Relaxed structures: Bi4Se3

In Bi4Se3, every Bi atom was replaced by P or La. Each began in the structure of Bi4Se3, and the atoms and the lattice relaxed within its symmetry.

Bi4Se3 (R-3m), relaxed in r2SCAN+rVV10 (VASP):
{"group": "R-3m", "cell": {"a": 4.276, "c": 40.76}, "sites": [["Bi", "6c", 0, 0, 0.1456], ["Bi", "6c", 0, 0, 0.2878], ["Se", "3a", 0, 0, 0], ["Se", "6c", 0, 0, 0.4157]]}

Bi4Se3 (R-3m), relaxed in SCAN+rVV10 (VASP):
{"group": "R-3m", "cell": {"a": 4.281, "c": 39.906}, "sites": [["Bi", "6c", 0, 0, 0.1454], ["Bi", "6c", 0, 0, 0.2872], ["Se", "3a", 0, 0, 0], ["Se", "6c", 0, 0, 0.4173]]}

Bi4Se3 (R-3m), relaxed in vdW-DF (SIESTA):
{"group": "R-3m", "cell": {"a": 4.414, "c": 42.572}, "sites": [["Bi", "6c", 0, 0, 0.1461], ["Bi", "6c", 0, 0, 0.2882], ["Se", "3a", 0, 0, 0], ["Se", "6c", 0, 0, 0.4148]]}

P4Se3 (R-3m), unstable to distortion according to a learned potential, relaxed in r2SCAN+rVV10 (VASP) (doubtful: two programs disagree under rev-vdW-DF2):
{"group": "R-3m", "cell": {"a": 3.532, "c": 39.982}, "sites": [["P", "6c", 0, 0, 0.1523], ["P", "6c", 0, 0, 0.2911], ["Se", "3a", 0, 0, 0], ["Se", "6c", 0, 0, 0.4114]]}

P4Se3 (R-3m), unstable to distortion according to a learned potential, relaxed in rev-vdW-DF2 (VASP) (doubtful: it relaxed to a cell whose proportions differ from the given one's by over 8%):
{"group": "R-3m", "cell": {"a": 3.589, "c": 37.502}, "sites": [["P", "6c", 0, 0, 0.1513], ["P", "6c", 0, 0, 0.2882], ["Se", "3a", 0, 0, 0], ["Se", "6c", 0, 0, 0.4169]]}

P4Se3 (R-3m), unstable to distortion according to a learned potential, relaxed in SCAN+rVV10 (VASP):
{"group": "R-3m", "cell": {"a": 3.517, "c": 40.691}, "sites": [["P", "6c", 0, 0, 0.1525], ["P", "6c", 0, 0, 0.2914], ["Se", "3a", 0, 0, 0], ["Se", "6c", 0, 0, 0.4105]]}

P4Se3 (R-3m), unstable to distortion according to a learned potential, relaxed in vdW-DF (SIESTA):
{"group": "R-3m", "cell": {"a": 3.653, "c": 42.529}, "sites": [["P", "6c", 0, 0, 0.1525], ["P", "6c", 0, 0, 0.2918], ["Se", "3a", 0, 0, 0], ["Se", "6c", 0, 0, 0.4098]]}

La4Se3 (R-3m), relaxed in r2SCAN+rVV10 (VASP):
{"group": "R-3m", "cell": {"a": 4.241, "c": 41.888}, "sites": [["La", "6c", 0, 0, 0.1279], ["La", "6c", 0, 0, 0.2897], ["Se", "3a", 0, 0, 0], ["Se", "6c", 0, 0, 0.4187]]}

La4Se3 (R-3m), relaxed in rev-vdW-DF2 (VASP):
{"group": "R-3m", "cell": {"a": 4.212, "c": 41.874}, "sites": [["La", "6c", 0, 0, 0.1285], ["La", "6c", 0, 0, 0.2897], ["Se", "3a", 0, 0, 0], ["Se", "6c", 0, 0, 0.4193]]}

La4Se3 (R-3m), relaxed in SCAN+rVV10 (VASP):
{"group": "R-3m", "cell": {"a": 4.243, "c": 41.864}, "sites": [["La", "6c", 0, 0, 0.1276], ["La", "6c", 0, 0, 0.2895], ["Se", "3a", 0, 0, 0], ["Se", "6c", 0, 0, 0.4187]]}

La4Se3 (R-3m), relaxed in vdW-DF (SIESTA):
{"group": "R-3m", "cell": {"a": 4.303, "c": 43.001}, "sites": [["La", "6c", 0, 0, 0.1304], ["La", "6c", 0, 0, 0.29], ["Se", "3a", 0, 0, 0], ["Se", "6c", 0, 0, 0.4193]]}
